Relaxed structures: BaBeSiO4

In BaBeSiO4, every Si atom was replaced by Ge or Sn. Each began in the structure of BaBeSiO4, and the atoms and the lattice relaxed within its symmetry.

BaBeSiO4 (Cm), relaxed in HSE06 (VASP):
{"group": "Cm", "cell": {"a": 8.808, "b": 5.236, "c": 5.032, "beta": 124.53}, "sites": [["Ba", "2a", 0.4962, 0.5, 0.9957], ["Be", "2a", 0.2661, 0, 0.7634], ["O", "2a", 0.3381, 0, 0.1392], ["O", "2a", 0.4465, 0, 0.752], ["O", "4b", 0.1407, 0.2492, 0.5818], ["Si", "2a", 0.0147, 0.5, 0.5122]]}

BaBeSiO4 (Cm), relaxed in PBEsol (Quantum ESPRESSO):
{"group": "Cm", "cell": {"a": 8.783, "b": 5.245, "c": 5.007, "beta": 124.33}, "sites": [["Ba", "2a", 0.4933, 0.5, 0.993], ["Be", "2a", 0.2665, 0, 0.7637], ["O", "2a", 0.3347, 0, 0.1393], ["O", "2a", 0.451, 0, 0.7619], ["O", "4b", 0.1413, 0.2486, 0.5779], ["Si", "2a", 0.0149, 0.5, 0.5123]]}

BaBeSiO4 (Cm), relaxed in LDA (VASP):
{"group": "Cm", "cell": {"a": 8.672, "b": 5.197, "c": 4.935, "beta": 124.19}, "sites": [["Ba", "2a", 0.4918, 0.5, 0.9915], ["Be", "2a", 0.2667, 0, 0.7637], ["O", "2a", 0.3316, 0, 0.1387], ["O", "2a", 0.454, 0, 0.7695], ["O", "4b", 0.142, 0.2477, 0.5751], ["Si", "2a", 0.0151, 0.5, 0.5124]]}

BaBeGeO4 (Cm), unstable to distortion according to a learned potential, relaxed in HSE06 (VASP):
{"group": "Cm", "cell": {"a": 8.927, "b": 5.388, "c": 5.094, "beta": 124.39}, "sites": [["Ba", "2a", 0.4914, 0.5, 0.996], ["Be", "2a", 0.267, 0, 0.7645], ["Ge", "2a", 0.0138, 0.5, 0.5123], ["O", "2a", 0.3192, 0, 0.1258], ["O", "2a", 0.4581, 0, 0.7901], ["O", "4b", 0.1468, 0.2419, 0.5687]]}

BaBeGeO4 (Cm), unstable to distortion according to a learned potential, relaxed in PBEsol (Quantum ESPRESSO):
{"group": "Cm", "cell": {"a": 8.898, "b": 5.393, "c": 5.074, "beta": 124.22}, "sites": [["Ba", "2a", 0.488, 0.5, 0.9941], ["Be", "2a", 0.2673, 0, 0.7649], ["Ge", "2a", 0.0137, 0.5, 0.5126], ["O", "2a", 0.3159, 0, 0.1249], ["O", "2a", 0.462, 0, 0.7998], ["O", "4b", 0.1481, 0.2415, 0.5649]]}

BaBeGeO4 (Cm), unstable to distortion according to a learned potential, relaxed in LDA (VASP):
{"group": "Cm", "cell": {"a": 8.776, "b": 5.338, "c": 4.992, "beta": 124.04}, "sites": [["Ba", "2a", 0.4867, 0.5, 0.9922], ["Be", "2a", 0.2674, 0, 0.7649], ["Ge", "2a", 0.014, 0.5, 0.5127], ["O", "2a", 0.3135, 0, 0.1249], ["O", "2a", 0.4643, 0, 0.8061], ["O", "4b", 0.1486, 0.2408, 0.5627]]}

BaBeSnO4 (Cm), unstable to distortion according to a learned potential, relaxed in HSE06 (VASP):
{"group": "Cm", "cell": {"a": 9.213, "b": 5.609, "c": 5.276, "beta": 124.86}, "sites": [["Ba", "2a", 0.0079, 0, 0.0227], ["Be", "2a", 0.2332, 0.5, 0.2298], ["O", "2a", 0.0355, 0.5, 0.8999], ["O", "2a", 0.2049, 0.5, 0.5073], ["O", "4b", 0.343, 0.2676, 0.2445], ["Sn", "2a", 0.4894, 0, 0.4911]]}

BaBeSnO4 (Cm), unstable to distortion according to a learned potential, relaxed in PBEsol (Quantum ESPRESSO):
{"group": "Cm", "cell": {"a": 9.184, "b": 5.594, "c": 5.265, "beta": 124.93}, "sites": [["Ba", "2a", 0.4876, 0.5, 0.0043], ["Be", "2a", 0.2671, 0, 0.7636], ["O", "2a", 0.2916, 0, 0.0951], ["O", "2a", 0.4683, 0, 0.8388], ["O", "4b", 0.1594, 0.2332, 0.5556], ["Sn", "2a", 0.0097, 0.5, 0.5129]]}

BaBeSnO4 (Cm), unstable to distortion according to a learned potential, relaxed in LDA (VASP):
{"group": "Cm", "cell": {"a": 9.057, "b": 5.533, "c": 5.184, "beta": 124.81}, "sites": [["Ba", "2a", 0.4862, 0.5, 0.0033], ["Be", "2a", 0.2672, 0, 0.7636], ["O", "2a", 0.2889, 0, 0.0939], ["O", "2a", 0.4703, 0, 0.8452], ["O", "4b", 0.1604, 0.2328, 0.5536], ["Sn", "2a", 0.0096, 0.5, 0.5129]]}

BaBeGeO4 (Cm), held on the lattice of BaBeSiO4, relaxed in HSE06 (VASP):
{"group": "Cm", "cell": {"a": 8.807, "b": 5.236, "c": 5.032, "beta": 124.53}, "sites": [["Ba", "2a", 0.4869, 0.5, 0.9936], ["Be", "2a", 0.2674, 0, 0.7652], ["Ge", "2a", 0.0126, 0.5, 0.5128], ["O", "2a", 0.3148, 0, 0.1248], ["O", "2a", 0.464, 0, 0.8025], ["O", "4b", 0.1487, 0.2416, 0.5636]]}

BaBeGeO4 (Cm), held on the lattice of BaBeSiO4, relaxed in PBEsol (Quantum ESPRESSO):
{"group": "Cm", "cell": {"a": 8.783, "b": 5.245, "c": 5.008, "beta": 124.33}, "sites": [["Ba", "2a", 0.4835, 0.5, 0.9908], ["Be", "2a", 0.2678, 0, 0.7658], ["Ge", "2a", 0.0126, 0.5, 0.5133], ["O", "2a", 0.3116, 0, 0.1243], ["O", "2a", 0.4679, 0, 0.8124], ["O", "4b", 0.1499, 0.2414, 0.5597]]}

BaBeGeO4 (Cm), held on the lattice of BaBeSiO4, relaxed in LDA (VASP):
{"group": "Cm", "cell": {"a": 8.673, "b": 5.197, "c": 4.935, "beta": 124.19}, "sites": [["Ba", "2a", 0.4826, 0.5, 0.9898], ["Be", "2a", 0.2679, 0, 0.7658], ["Ge", "2a", 0.0127, 0.5, 0.5134], ["O", "2a", 0.3095, 0, 0.1239], ["O", "2a", 0.4696, 0, 0.8175], ["O", "4b", 0.1504, 0.2408, 0.5578]]}
